Relaxed structures: VW

Biaxial strain was applied to VW in the (001) plane. Positive strain is tensile. The atoms and the rest of the lattice relaxed, so that the only stress is the imposed one.

VW (I41/amd), -1.5% biaxial strain in the (001) plane, relaxed in PBEsol (VASP):
{"group": "I4_1/amd", "origin": 2, "cell": {"a": 6.043, "c": 6.218}, "sites": [["V", "8d", 0, 0, 0.5], ["W", "8c", 0, 0, 0]]}

VW (I41/amd), -3% biaxial strain in the (001) plane, relaxed in PBEsol (VASP):
{"group": "I4_1/amd", "origin": 2, "cell": {"a": 5.951, "c": 6.31}, "sites": [["V", "8d", 0, 0, 0.5], ["W", "8c", 0, 0, 0]]}

VW (I41/amd), -4.5% biaxial strain in the (001) plane, relaxed in PBEsol (VASP):
{"group": "I4_1/amd", "origin": 2, "cell": {"a": 5.859, "c": 6.404}, "sites": [["V", "8d", 0, 0, 0.5], ["W", "8c", 0, 0, 0]]}

VW (I41/amd), -4.5% biaxial strain in the (001) plane, other dimensions held, relaxed in PBEsol (VASP):
{"group": "I4_1/amd", "origin": 2, "cell": {"a": 5.859, "c": 6.121}, "sites": [["V", "8d", 0, 0, 0.5], ["W", "8c", 0, 0, 0]]}
